Computed properties of Hf4AuGaN2 (P-6m2)

The starting structure is a calculated one from the Open Quantum Materials Database.

Our DFT code relaxed the cell in r2SCAN, with our DFT code's soft PAW datasets, plane waves to 500 eV, Gaussian smearing of 0.1 eV. A copy was also relaxed with PBEsol (our DFT code) and the machine-learned potential PET-MAD-S 1.6.

Computing times, on virtual CPUs of a shared AMD EPYC server
Method | k-points | One run
r2SCAN (our DFT code) | 13×13×3 | 1.7 min on 1 CPU
PBEsol (our DFT code) | 13×13×3 | 67 s on 1 CPU
OFR2 (VASP) | 13×13×3 | not given
r2SCAN+SOC (our DFT code) | 13×13×3 | 2.1 min on 2 CPUs
HSE06 (our DFT code) | 11×11×3 | 58 s on 8 CPUs
HISS+SOC (our DFT code) | 11×11×3 | 4.3 min on 16 CPUs
PET-MAD-S 1.6 | n/a | under 1 s on 1 CPU
One run is the wall time to compute the 8-atom cell from scratch, at fixed geometry with those k-points, plus any analysis of its bands, orbitals and charges, which differs between methods.

The resistivity is only the part that phonons cause in a perfect, ordered crystal, by the Boltzmann equation with harmonic phonons and no thermal expansion. In tests, half of 74 compounds measured 1.1 to 2 times r2SCAN's value, or 1.2 to 2.1 times PBEsol's, in part from their defects. A quarter measured more, carbides often several times as much, and a few about a third less than was computed. Spin-orbit coupling is left out, and can matter with Au or Hf: in tests with Ta, W, Re, Ir and Pt, leaving it out put the resistivity 4 to 36% low. The mean over directions is the inverse of the mean conductivity, and is near a polycrystal's value.

The crystal is hexagonal (P-6m2). Its primitive cell in POSCAR format:
Hf4AuGaN2
1.0
3.2314 0 0
-1.6157 2.7984 0
0 0 13.8242
N Ga Hf Au
2 1 4 1
Direct
0.6667 0.3333 0.2504
0.6667 0.3333 0.7496
0.3333 0.6667 0.5
0 0 0.3418
0 0 0.6582
0.3333 0.6667 0.1613
0.3333 0.6667 0.8387
0 0 0

At 0 K, r2SCAN finds no imaginary vibration in a supercell of 400 atoms.

Method | Formation energy (eV/atom) | Volume per atom (Å³) | Resistivity from phonons at 300 K (mean over directions), in μΩ cm | Bulk modulus (GPa)
r2SCAN | −1.205 | 15.63 | 30.1 | n/a
PBEsol | −1.204 | 15.34 | 29.6 | 179
PET-MAD-S 1.6 | −1.184 | 15.64 | n/a | 158

It has no band gap in r2SCAN, and the states at the Fermi level are mainly Hf d. It has none in HSE06 or HISS+SOC either.